Relaxed structures: In3As2Sb

Films of In3As2Sb with (100) faces were cut to different thicknesses. Each has the bulk's composition, and bare surfaces. Indices refer to the conventional cell of the ordered crystal (I-4m2). On the cubic axes of the simpler crystal in which As and Sb aren't told apart, (100) is of the type {110}. The in-plane lattice was held at the bulk's, and all atoms relaxed.

The (100) surface of In3As2Sb (I-4m2), 4.4 Å film, relaxed in r2SCAN (VASP):
12
Lattice="4.433 0 0 0 18.7386 0 0 0 15.209" pbc="T T F"
Sb 2.217 0.243 5.787
As 2.217 12.641 6.399
As 2.217 6.561 6.473
In 0 1.397 7.031
In 0 13.772 7.305
In 0 7.548 7.54
In 2.217 16.917 7.669
In 2.217 4.403 7.904
In 2.217 10.767 8.178
As 0 15.93 8.736
As 0 3.271 8.81
Sb 0 9.613 9.422

The (100) surface of In3As2Sb (I-4m2), 6.6 Å film, relaxed in r2SCAN (VASP):
18
Lattice="4.433 0 0 0 18.7386 0 0 0 17.418" pbc="T T F"
Sb 2.217 18.687 6.116
As 2.217 6.091 6.297
As 2.217 12.589 6.305
In 0 1.429 6.908
In 0 7.417 6.872
In 0 13.893 6.922
As 0 3.361 8.709
In 2.217 4.902 8.709
Sb 0 9.592 8.709
In 2.217 11.373 8.709
As 0 15.853 8.709
In 2.217 17.408 8.709
In 0 1.429 10.51
In 0 7.417 10.546
In 0 13.893 10.496
As 2.217 6.091 11.121
As 2.217 12.589 11.113
Sb 2.217 18.687 11.302

The (100) surface of In3As2Sb (I-4m2), 8.8 Å film, relaxed in r2SCAN (VASP):
24
Lattice="4.433 0 0 0 18.7386 0 0 0 19.627" pbc="T T F"
Sb 2.217 0.063 6.16
As 2.217 12.672 6.176
As 2.217 5.931 6.299
In 0 7.236 6.917
In 0 13.869 6.994
In 0 1.415 7.181
In 2.217 11.201 8.384
Sb 0 9.478 8.607
In 2.217 17.3 8.581
In 2.217 4.797 8.701
As 0 15.792 8.775
As 0 3.309 8.978
As 2.217 12.678 10.649
As 2.217 6.422 10.852
In 0 14.166 10.926
Sb 2.217 0.109 11.02
In 0 7.931 11.046
In 0 1.832 11.243
In 2.217 10.784 12.446
In 2.217 4.499 12.633
In 2.217 16.605 12.71
As 0 15.301 13.328
As 0 3.303 13.451
Sb 0 9.432 13.467

The (100) surface of In3As2Sb (I-4m2), 8.8 Å film, relaxed in PBEsol (GPAW):
24
Lattice="4.4047 0 0 0 18.5914 0 0 0 19.627" pbc="T T F"
Sb 2.202 0.074 6.176
As 2.202 12.561 6.17
As 2.202 5.873 6.315
In 0 7.17 6.962
In 0 13.747 7.017
In 0 1.397 7.221
In 2.202 11.111 8.378
Sb 0 9.405 8.626
In 2.202 17.18 8.578
In 2.202 4.767 8.72
As 0 15.679 8.773
As 0 3.288 9.006
As 2.202 12.583 10.621
As 2.202 6.384 10.854
In 0 14.063 10.907
Sb 2.202 0.11 11.001
In 0 7.884 11.049
In 0 1.816 11.249
In 2.202 10.693 12.406
In 2.202 4.452 12.61
In 2.202 16.466 12.665
As 0 15.168 13.312
As 0 3.266 13.457
Sb 0 9.369 13.452
